Relaxed structures: Ti4AlN3

In Ti4AlN3, every Ti atom was replaced by Zr, Nb or Hf. Each began in the structure of Ti4AlN3, and the atoms and the lattice relaxed within its symmetry.

Nb4AlN3 (P63/mmc), unstable to distortion according to a learned potential, relaxed in PBEsol (VASP):
{"group": "P6_3/mmc", "cell": {"a": 3.058, "c": 24.161}, "sites": [["Al", "2c", "1/3", "2/3", 0.25], ["N", "2a", 0, 0, 0], ["N", "4f", "1/3", "2/3", 0.606], ["Nb", "4e", 0, 0, 0.1579], ["Nb", "4f", "1/3", "2/3", 0.0511]]}

Zr4AlN3 (P63/mmc), held on the lattice of Ti4AlN3, relaxed in PBEsol (VASP):
{"group": "P6_3/mmc", "cell": {"a": 2.965, "c": 23.267}, "sites": [["Al", "2c", "1/3", "2/3", 0.25], ["N", "2a", 0, 0, 0], ["N", "4f", "1/3", "2/3", 0.6099], ["Zr", "4e", 0, 0, 0.1625], ["Zr", "4f", "1/3", "2/3", 0.056]]}
